Relaxed structures: Cr3Ir

In Cr3Ir, every Cr atom was replaced by Mn, Fe or W. Each began in the structure of Cr3Ir, and the atoms and the lattice relaxed within its symmetry.

Mn3Ir (Pm-3n), spin-polarized, not the ground state, relaxed in r2SCAN-L (VASP) (doubtful):
{"group": "Pm-3n", "cell": {"a": 4.646}, "sites": [["Ir", "2a", 0, 0, 0], ["Mn", "6c", 0, 0.5, 0.25]]}

Mn3Ir (Pm-3n), spin-polarized, not the ground state, relaxed in HSE06 (our DFT code):
{"group": "Pm-3n", "cell": {"a": 5.077}, "sites": [["Ir", "2a", 0, 0, 0], ["Mn", "6c", 0, 0.5, 0.25]]}

Fe3Ir (Pm-3n), spin-polarized, relaxed in PBEsol (our DFT code):
{"group": "Pm-3n", "cell": {"a": 4.599}, "sites": [["Fe", "6c", 0, 0.5, 0.25], ["Ir", "2a", 0, 0, 0]]}

Fe3Ir (Pm-3n), spin-polarized, relaxed in r2SCAN-L (VASP):
{"group": "Pm-3n", "cell": {"a": 4.691}, "sites": [["Fe", "6c", 0, 0.5, 0.25], ["Ir", "2a", 0, 0, 0]]}

Fe3Ir (Pm-3n), spin-polarized, relaxed in HSE06 (our DFT code):
{"group": "Pm-3n", "cell": {"a": 4.736}, "sites": [["Fe", "6c", 0, 0.5, 0.25], ["Ir", "2a", 0, 0, 0]]}

W3Ir (Pm-3n), relaxed in r2SCAN-L (VASP):
{"group": "Pm-3n", "cell": {"a": 5.015}, "sites": [["Ir", "2a", 0, 0, 0], ["W", "6c", 0, 0.5, 0.25]]}

W3Ir (Pm-3n), held on the lattice of Cr3Ir, relaxed in r2SCAN (our DFT code):
{"group": "Pm-3n", "cell": {"a": 4.611}, "sites": [["Ir", "2a", 0, 0, 0], ["W", "6c", 0, 0.5, 0.25]]}

W3Ir (Pm-3n), held on the lattice of Cr3Ir, relaxed in PBEsol (our DFT code):
{"group": "Pm-3n", "cell": {"a": 4.592}, "sites": [["Ir", "2a", 0, 0, 0], ["W", "6c", 0, 0.5, 0.25]]}

W3Ir (Pm-3n), held on the lattice of Cr3Ir, relaxed in r2SCAN-L (VASP):
{"group": "Pm-3n", "cell": {"a": 4.617}, "sites": [["Ir", "2a", 0, 0, 0], ["W", "6c", 0, 0.5, 0.25]]}

W3Ir (Pm-3n), held on the lattice of Cr3Ir, relaxed in HSE06 (our DFT code):
{"group": "Pm-3n", "cell": {"a": 4.588}, "sites": [["Ir", "2a", 0, 0, 0], ["W", "6c", 0, 0.5, 0.25]]}
